Computed properties of Ce2IrRh5B2 (I4/mmm)

Ce2IrRh5B2 was modelled from CeRh3B (Pm-3m) by replacing 16.7% of the Rh by Pt in an ordered pattern, then replacing Pt by Ir.

How was it computed?
We optimised the atoms and lattice with plane-wave PBEsol in VASP, keeping the symmetry. We then ran optPBE-vdW (VASP) on the result. For comparison we relaxed it with the machine-learned potential MACE-MPA-0.

Computing times, on virtual CPUs of a shared AMD EPYC server
Method | k-points | One run
PBEsol (VASP) | 7×7×7 | not given
optPBE-vdW (VASP) | 7×7×7 | not given
r2SCAN (GPAW) | 7×7×7 | 17 min on 8 CPUs
MACE-MPA-0 | n/a | under 1 s on 1 CPU
One run is the wall time to compute the 10-atom cell from scratch, at fixed geometry with those k-points, plus any analysis of its bands, orbitals and charges, which differs between methods.

optPBE-vdW is a nonlocal van der Waals functional whose exchange was fitted to molecular dimers. The density of states is a broadened average over interpolated bands, and can be 20% or more from the value at the Fermi level itself. The spins were started parallel, and another order may lie lower.

Where are the atoms?
The crystal is tetragonal (I4/mmm). Its primitive cell in POSCAR format:
Ce2IrRh5B2
1.0
4.1714 0 4.1924
0 4.1924 4.1924
0 -4.1924 4.1924
B Ir Rh Ce
2 1 5 2
Direct
0.5034 0.2483 0.7483
0.4966 0.7517 0.2517
0 0.5 0
0 0 0.5
0.5 0 0
0.5 0.5 0.5
0.5 0 0.5
0.5 0.5 0
0 0 0
0 0.5 0.5

What is known of its stability?
At 0 K, MACE-MPA-0 finds no imaginary vibration in a supercell of 80 atoms.

What does the calculation predict?
Property | PBEsol | MACE-MPA-0 | optPBE-vdW
Formation energy (eV/atom) | −0.707 | −0.752 | n/a
Spin moment per atom (μB) | 0.01 | n/a | 0.03
Volume per atom (Å³) | 14.66 | 15.13 | n/a
Bulk modulus (GPa) | n/a | 197 | n/a
Density of states at E_F (states/eV per atom) | 2.12 | n/a | 1.62

It has no band gap in PBEsol, and the states at the Fermi level are mainly Ce f. In GPAW, PBEsol gives a density of states at E_F of 2.50 states/eV per atom.